Relaxed structures: InOF

Biaxial strain was applied to InOF in the (010) plane. Positive strain is tensile. The atoms and the rest of the lattice relaxed, so that the only stress is the imposed one.

InOF (Fddd), relaxed in PBE (GPAW):
{"group": "Fddd", "origin": 2, "cell": {"a": 7.141, "b": 8.475, "c": 10.322}, "sites": [["F", "16d", 0, 0, 0.5], ["In", "16f", 0.125, 0.3256, 0.125], ["O", "16g", 0.125, 0.125, 0.2615]]}

InOF (Fddd), -0.75% biaxial strain in the (010) plane, relaxed in PBE (GPAW):
{"group": "Fddd", "origin": 2, "cell": {"a": 7.088, "b": 8.54, "c": 10.245}, "sites": [["F", "16d", 0, 0, 0.5], ["In", "16f", 0.125, 0.3252, 0.125], ["O", "16g", 0.125, 0.125, 0.2611]]}

InOF (Fddd), +0.75% biaxial strain in the (010) plane, relaxed in PBE (GPAW):
{"group": "Fddd", "origin": 2, "cell": {"a": 7.195, "b": 8.411, "c": 10.4}, "sites": [["F", "16d", 0, 0, 0.5], ["In", "16f", 0.125, 0.326, 0.125], ["O", "16g", 0.125, 0.125, 0.2618]]}

InOF (Fddd), +1.5% biaxial strain in the (010) plane, relaxed in PBE (GPAW):
{"group": "Fddd", "origin": 2, "cell": {"a": 7.248, "b": 8.349, "c": 10.477}, "sites": [["F", "16d", 0, 0, 0.5], ["In", "16f", 0.125, 0.3265, 0.125], ["O", "16g", 0.125, 0.125, 0.2621]]}

InOF (Fddd), +1.5% biaxial strain in the (010) plane, other dimensions held, relaxed in PBE (GPAW):
{"group": "Fddd", "origin": 2, "cell": {"a": 7.248, "b": 8.474, "c": 10.477}, "sites": [["F", "16d", 0, 0, 0.5], ["In", "16f", 0.125, 0.3264, 0.125], ["O", "16g", 0.125, 0.125, 0.2616]]}
